Relaxed structures: GaSb

In GaSb, one Sb atom in 16 was replaced by Si, Se or Sn. All runs used one cell of 32 atoms, in which the atoms and the lattice relaxed.

Se substituting for Sb in GaSb (F-43m), 1 in 16, relaxed in PBEsol (VASP):
{"group": "I-43m", "cell": {"a": 12.224}, "sites": [["Ga", "8c", 0.1231, 0.1231, 0.1231], ["Ga", "24g", 0.1243, 0.3742, 0.3742], ["Sb", "6b", 0, 0, 0.5], ["Sb", "24g", 0.0015, 0.2488, 0.7512], ["Se", "2a", 0, 0, 0]]}
